Trigonal CdSiCSe from first principles

This crystal was derived from CdSiCS (P3m1; itself made from AlN by substitution) by replacing S by Se.

How was it computed?
VASP relaxed the cell in PBEsol, with PBE PAW potentials (C, Si, Se, Cd), a 520 eV cutoff, Gaussian smearing of 0.1 eV. A copy was also relaxed with the machine-learned potential MACE-MPA-0.

Computing times, on virtual CPUs of a shared server
Method | k-points | One run
PBEsol (VASP) | 12×12×6 | 55 s on 1 CPU
MACE-MPA-0 | n/a | under 1 s on 1 CPU
One run is the wall time to compute the 4-atom cell from scratch, at fixed geometry with those k-points, plus any analysis of its bands, orbitals and charges, which differs between methods.

The density of states is a broadened average over interpolated bands, and can be 20% or more from the value at the Fermi level itself. The formation energy's elemental references include diamond-cubic C. The Fermi velocity is from interpolated bands, which at times puts it 10 to 20% too low.

Where are the atoms?
The crystal is trigonal (P3m1). Its primitive cell in extended XYZ format, in Å:
4
Lattice="3.7348 0 0 -1.8674 3.2344 0 0 0 6.4768" pbc="T T T"
C 1.867 1.078 2.289
Si 1.867 1.078 0.552
Se 0 0 5.741
Cd 0 0 2.817

What does the calculation predict?
Property | Method and value
Formation energy (eV/atom) | PBEsol gives 0.564, MACE-MPA-0 gives 0.459
Volume per atom (Å³) | PBEsol gives 19.56, MACE-MPA-0 gives 19.88
Density of states at E_F (states/eV per atom) | PBEsol gives 0.33
Mean Fermi velocity (10⁵ m/s) | PBEsol gives 3.1

It has no band gap in PBEsol.

What is known of its stability?
At 0 K, MACE-MPA-0 finds almost no stiffness against one strain. In PBEsol it is unstable against its elements.